Crystal record: SrSbNO2 (I4/mcm)

The starting structure is that of SrTaNO2 (I4/mcm), with Ta replaced by Sb.

How was it computed?
The geometry is from PBEsol (VASP, 520 eV cutoff) under symmetry constraints. Values from the machine-learned potential MACE-MPA-0 follow a separate relaxation.

Computing times, on virtual CPUs of a shared server
Method | k-points | One run
PBEsol (VASP) | 8×8×8 | 5.1 min on 1 CPU
r2SCAN (VASP) | 8×8×8 | 4.8 min on 2 CPUs
MACE-MPA-0 | n/a | under 1 s on 1 CPU
One run is the wall time to compute the 10-atom cell from scratch, at fixed geometry with those k-points, plus any analysis of its bands, orbitals and charges, which differs between methods.

A machine-learned potential finds that this structure, once disturbed, distorts and gains at least 22 meV per atom. The density of states is a broadened average over interpolated bands, and can be 20% or more from the value at the Fermi level itself. The orbitals' densities at the program's own Fermi level add up to more than the PBEsol density of states. Two such values in three are over 10% too low, and some by half.

Where are the atoms?
The crystal is tetragonal (I4/mcm). Its primitive cell in extended XYZ format, in Å:
10
Lattice="-2.8475 2.8475 4.0208 2.8475 -2.8475 4.0208 2.8475 2.8475 -4.0208" pbc="T T T"
N 0 0 6.031
N 0 0 2.01
O -1.139 1.709 4.021
O 1.139 1.709 0
O 3.986 1.139 0
O 1.709 1.139 4.021
Sr 0 2.848 2.01
Sr 2.848 0 2.01
Sb 0 0 4.021
Sb 0 0 0

What is known of its stability?
At 0 K, MACE-MPA-0 finds no imaginary vibration in a supercell of 80 atoms.

What does the calculation predict?
Property | Method and value
Formation energy (eV/atom) | PBEsol gives −1.447, MACE-MPA-0 gives −1.437
Volume per atom (Å³) | PBEsol gives 13.04, MACE-MPA-0 gives 13.68
Bulk modulus (GPa) | MACE-MPA-0 gives 136
Density of states within 0.4 eV of E_F (states/eV per atom) | PBEsol gives 0.12

It has no band gap in PBEsol, and the states at the Fermi level are mainly N p and O p.